Relaxed structures: SnSi5Ge5C

One point defect at a time was put into SnSi5Ge5C: C-on-Ge antisite (site 1 of 5); Ge interstitial; Cu interstitial. The perfect cell has 24 atoms. Its lattice was held, and the atoms relaxed.

A neutral C-on-Ge antisite (site 1 of 5) in SnSi5Ge5C (Pm), 24-atom cell, relaxed in PBEsol:
24
Lattice="0 -7.6429 0 6.659 -3.8214 0.0104 0.0147 3.8214 9.5247" pbc="T T T"
Ge 3.348 -5.644 2.22
Ge 3.349 -2.016 2.228
Ge 0.059 -3.816 2.306
Ge 0.017 0.059 2.265
Si 2.289 -7.649 2.983
Si 5.567 -5.724 3.109
Si 5.544 -9.505 3.176
Si 2.217 -3.832 3.266
Ge 2.325 0.047 5.392
Ge 5.406 -5.826 5.568
Ge 2.312 -3.841 5.631
Ge 5.383 -1.827 5.609
Si 4.49 -3.838 6.417
Sn 1.081 -1.842 6.689
Si 4.302 0.002 6.72
Sn 1.04 1.874 6.77
C 3.97 -0.027 8.568
Ge 4.473 -3.863 8.792
C 1.24 -1.769 8.934
C 1.345 1.51 8.885
Si 0.252 -3.519 9.308
Si 3.186 -1.642 9.31
Si 3.196 1.556 9.316
Si 0.352 -0.045 9.44

A neutral Ge interstitial in SnSi5Ge5C (Pm), 24-atom cell, relaxed in PBEsol:
25
Lattice="0 -7.6429 0 6.659 -3.8214 0.0104 0.0147 3.8214 9.5247" pbc="T T T"
Si 6.656 -6.919 0.084
Ge 6.356 -9.195 0.18
Ge 3.335 -1.885 2.298
Ge 0.023 -0.062 2.315
Ge 3.149 -5.765 2.369
Ge 6.595 -7.385 2.459
Si 5.613 -9.5 2.988
Si 2.182 -3.767 3.164
Si 5.356 -5.597 3.297
Si 2.169 -0.072 3.307
Ge 5.553 -1.853 5.434
Ge 2.356 -3.9 5.499
Ge 5.356 -5.69 5.674
Ge 2.271 -0.171 5.676
Si 4.466 -3.678 6.413
Si 4.432 -0.051 6.441
Sn 1.027 -2.118 6.725
Sn 1.135 1.852 6.683
Ge 4.369 -3.717 8.77
Ge 4.449 -0.118 8.824
C 1.234 -2.553 8.864
C 1.253 1.951 8.903
Si 3.134 1.893 9.417
Si 0.353 3.52 9.434
Si 2.945 -2.012 9.492

A neutral Cu interstitial in SnSi5Ge5C (Pm), 24-atom cell, relaxed in PBEsol:
25
Lattice="0 -7.6429 0 6.659 -3.8214 0.0104 0.0147 3.8214 9.5247" pbc="T T T"
Si 6.25 -6.369 0.278
Ge 3.331 -5.851 2.279
Ge 0.078 -3.91 2.278
Ge 3.242 -1.918 2.311
Ge 0.016 -0.049 2.296
Si 5.575 -5.819 3.084
Si 2.263 -3.912 3.129
Si 5.505 -1.959 3.066
Si 2.166 -0.027 3.273
Ge 5.448 -5.792 5.493
Ge 2.297 -3.911 5.471
Ge 5.417 -1.922 5.477
Ge 2.245 -0.072 5.641
Si 4.432 -3.866 6.349
Si 4.41 -0.026 6.441
Sn 1.046 -2.051 6.73
Sn 1.021 1.896 6.736
Ge 4.437 -3.947 8.709
Ge 4.417 -0.092 8.832
C 1.273 -2.298 8.872
C 1.117 2.14 8.936
Si 0.309 -3.79 9.429
Si 3.073 -2.084 9.405
Si 2.989 1.875 9.437
Cu 6.651 -4.792 9.485
